Relaxed structures: MgAl2C2

A uniaxial stress strained MgAl2C2 along [11-20]. Positive strain is tensile. The atoms and the rest of the lattice relaxed, so that the only stress is the imposed one.

MgAl2C2 (P-3m1), -1% uniaxial strain along [11-20], relaxed in PBE (VASP):
{"group": "C2/m", "cell": {"a": 5.894, "b": 3.356, "c": 5.826, "beta": 90.51}, "sites": [["Al", "4i", 0.1671, 0.5, 0.6501], ["C", "4i", 0.164, 0.5, 0.2696], ["Mg", "2a", 0, 0, 0]]}

MgAl2C2 (P-3m1), +1% uniaxial strain along [11-20], relaxed in PBEsol (Quantum ESPRESSO):
{"group": "C2/m", "cell": {"a": 5.824, "b": 3.408, "c": 5.765, "beta": 90.47}, "sites": [["Al", "4i", 0.1664, 0.5, 0.35], ["C", "4i", 0.1692, 0.5, 0.7305], ["Mg", "2a", 0, 0, 0]]}

MgAl2C2 (P-3m1), +1% uniaxial strain along [11-20], relaxed in PBE (VASP):
{"group": "C2/m", "cell": {"a": 5.849, "b": 3.423, "c": 5.811, "beta": 90.51}, "sites": [["Al", "4i", 0.1663, 0.5, 0.35], ["C", "4i", 0.1693, 0.5, 0.7298], ["Mg", "2a", 0, 0, 0]]}

MgAl2C2 (P-3m1), +2% uniaxial strain along [11-20], relaxed in PBEsol (Quantum ESPRESSO):
{"group": "C2/m", "cell": {"a": 5.803, "b": 3.442, "c": 5.76, "beta": 90.93}, "sites": [["Al", "4i", 0.1661, 0.5, 0.3501], ["C", "4i", 0.1717, 0.5, 0.7301], ["Mg", "2a", 0, 0, 0]]}

MgAl2C2 (P-3m1), +2% uniaxial strain along [11-20], relaxed in PBE (VASP):
{"group": "C2/m", "cell": {"a": 5.828, "b": 3.457, "c": 5.805, "beta": 91.01}, "sites": [["Al", "4i", 0.1658, 0.5, 0.3502], ["C", "4i", 0.172, 0.5, 0.7293], ["Mg", "2a", 0, 0, 0]]}

MgAl2C2 (P-3m1), +2% uniaxial strain along [11-20], other dimensions held, relaxed in PBEsol (Quantum ESPRESSO):
{"group": "C2/m", "cell": {"a": 5.845, "b": 3.442, "c": 5.772, "beta": 90.0}, "sites": [["Al", "4i", 0.167, 0.5, 0.3503], ["C", "4i", 0.1686, 0.5, 0.7295], ["Mg", "2a", 0, 0, 0]]}

MgAl2C2 (P-3m1), +2% uniaxial strain along [11-20], other dimensions held, relaxed in PBE (VASP):
{"group": "C2/m", "cell": {"a": 5.871, "b": 3.457, "c": 5.818, "beta": 90.0}, "sites": [["Al", "4i", 0.167, 0.5, 0.3503], ["C", "4i", 0.1686, 0.5, 0.7288], ["Mg", "2a", 0, 0, 0]]}
